Relaxed structures: Ge2SeTe

A uniaxial stress strained Ge2SeTe along [1-100]. Positive strain is tensile. Indices refer to the conventional cell of the ordered crystal (R3m). The atoms and the rest of the lattice relaxed, so that the only stress is the imposed one.

Ge2SeTe (R3m), relaxed in r2SCAN+rVV10 (our DFT code):
{"group": "R3m", "cell": {"a": 3.941, "c": 23.914}, "sites": [["Ge", "3a", 0, 0, 0.0003], ["Ge", "3a", 0, 0, 0.8304], ["Se", "3a", 0, 0, 0.6138], ["Te", "3a", 0, 0, 0.4322]]}

Ge2SeTe (R3m), relaxed in rVV10 (our DFT code):
{"group": "R3m", "cell": {"a": 4.049, "c": 23.961}, "sites": [["Ge", "3a", 0, 0, 0.8332], ["Ge", "3a", 0, 0, 0.9987], ["Se", "3a", 0, 0, 0.611], ["Te", "3a", 0, 0, 0.4338]]}

Ge2SeTe (R3m), relaxed in LDA (VASP):
{"group": "R3m", "cell": {"a": 3.933, "c": 22.228}, "sites": [["Ge", "3a", 0, 0, 0.0012], ["Ge", "3a", 0, 0, 0.8355], ["Se", "3a", 0, 0, 0.6096], ["Te", "3a", 0, 0, 0.4304]]}

Ge2SeTe (R3m), -1.5% uniaxial strain along [1-100], relaxed in r2SCAN+rVV10 (our DFT code):
{"group": "Cm", "cell": {"a": 6.724, "b": 3.961, "c": 8.319, "beta": 105.27}, "sites": [["Ge", "2a", 0.002, 0, 0.9992], ["Ge", "2a", 0.1679, 0, 0.5089], ["Se", "2a", 0.3877, 0, 0.1588], ["Te", "2a", 0.0658, 0.5, 0.7029]]}

Ge2SeTe (R3m), -1.5% uniaxial strain along [1-100], relaxed in rVV10 (our DFT code):
{"group": "Cm", "cell": {"a": 6.908, "b": 4.071, "c": 8.336, "beta": 105.51}, "sites": [["Ge", "2a", 0.0027, 0, 0.004], ["Ge", "2a", 0.1664, 0, 0.5005], ["Se", "2a", 0.3893, 0, 0.1673], ["Te", "2a", 0.0648, 0.5, 0.6981]]}

Ge2SeTe (R3m), -1.5% uniaxial strain along [1-100], relaxed in LDA (VASP):
{"group": "Cm", "cell": {"a": 6.71, "b": 3.953, "c": 7.757, "beta": 106.3}, "sites": [["Ge", "2a", 0.1641, 0, 0.4937], ["Ge", "2a", 0.4999, 0.5, 0.9964], ["Se", "2a", 0.3909, 0, 0.1714], ["Te", "2a", 0.0685, 0.5, 0.7085]]}

Ge2SeTe (R3m), +1.5% uniaxial strain along [1-100], relaxed in r2SCAN+rVV10 (our DFT code):
{"group": "Cm", "cell": {"a": 6.929, "b": 3.923, "c": 8.266, "beta": 106.55}, "sites": [["Ge", "2a", 0.0029, 0, 0.0009], ["Ge", "2a", 0.3287, 0.5, 0.4914], ["Se", "2a", 0.1151, 0.5, 0.8414], ["Te", "2a", 0.4301, 0, 0.2963]]}

Ge2SeTe (R3m), +1.5% uniaxial strain along [1-100], relaxed in rVV10 (our DFT code):
{"group": "Cm", "cell": {"a": 7.119, "b": 4.028, "c": 8.312, "beta": 107.12}, "sites": [["Ge", "2a", 0.0005, 0, 0.9961], ["Ge", "2a", 0.3328, 0.5, 0.4997], ["Se", "2a", 0.1111, 0.5, 0.8331], ["Te", "2a", 0.4323, 0, 0.3013]]}

Ge2SeTe (R3m), +1.5% uniaxial strain along [1-100], relaxed in LDA (CP2K):
{"group": "Cm", "cell": {"a": 6.895, "b": 3.901, "c": 7.857, "beta": 107.46}, "sites": [["Ge", "2a", 0.0021, 0, 0.0012], ["Ge", "2a", 0.3338, 0.5, 0.503], ["Se", "2a", 0.1109, 0.5, 0.8319], ["Te", "2a", 0.4299, 0, 0.294]]}

Ge2SeTe (R3m), +3% uniaxial strain along [1-100], relaxed in r2SCAN+rVV10 (our DFT code):
{"group": "Cm", "cell": {"a": 7.031, "b": 3.903, "c": 8.249, "beta": 107.18}, "sites": [["Ge", "2a", 0.0059, 0, 0.0006], ["Ge", "2a", 0.3269, 0.5, 0.4918], ["Se", "2a", 0.1162, 0.5, 0.8413], ["Te", "2a", 0.4276, 0, 0.2964]]}

Ge2SeTe (R3m), +3% uniaxial strain along [1-100], relaxed in rVV10 (our DFT code):
{"group": "Cm", "cell": {"a": 7.224, "b": 4.008, "c": 8.307, "beta": 107.94}, "sites": [["Ge", "2a", 0.0029, 0, 0.996], ["Ge", "2a", 0.3324, 0.5, 0.4998], ["Se", "2a", 0.1111, 0.5, 0.8331], ["Te", "2a", 0.4304, 0, 0.3012]]}

Ge2SeTe (R3m), +3% uniaxial strain along [1-100], relaxed in LDA (VASP):
{"group": "Cm", "cell": {"a": 7.017, "b": 3.896, "c": 7.738, "beta": 108.5}, "sites": [["Ge", "2a", 0.0036, 0, 0.003], ["Ge", "2a", 0.3352, 0.5, 0.5068], ["Se", "2a", 0.1098, 0.5, 0.8289], ["Te", "2a", 0.4281, 0, 0.2914]]}

Ge2SeTe (R3m), +3% uniaxial strain along [1-100], other dimensions held, relaxed in r2SCAN+rVV10 (our DFT code):
{"group": "Cm", "cell": {"a": 7.031, "b": 3.941, "c": 8.309, "beta": 106.39}, "sites": [["Ge", "2a", 0.005, 0, 0.0001], ["Ge", "2a", 0.3246, 0.5, 0.4895], ["Se", "2a", 0.1187, 0.5, 0.8434], ["Te", "2a", 0.4284, 0, 0.297]]}

Ge2SeTe (R3m), +3% uniaxial strain along [1-100], other dimensions held, relaxed in rVV10 (our DFT code):
{"group": "Cm", "cell": {"a": 7.224, "b": 4.049, "c": 8.341, "beta": 106.78}, "sites": [["Ge", "2a", 0.0025, 0, 0.9951], ["Ge", "2a", 0.328, 0.5, 0.4979], ["Se", "2a", 0.1154, 0.5, 0.8349], ["Te", "2a", 0.4308, 0, 0.3022]]}

Ge2SeTe (R3m), +3% uniaxial strain along [1-100], other dimensions held, relaxed in LDA (VASP):
{"group": "Cm", "cell": {"a": 7.017, "b": 3.933, "c": 7.766, "beta": 107.53}, "sites": [["Ge", "2a", 0.0039, 0, 0.0025], ["Ge", "2a", 0.331, 0.5, 0.5044], ["Se", "2a", 0.1137, 0.5, 0.8313], ["Te", "2a", 0.4282, 0, 0.292]]}
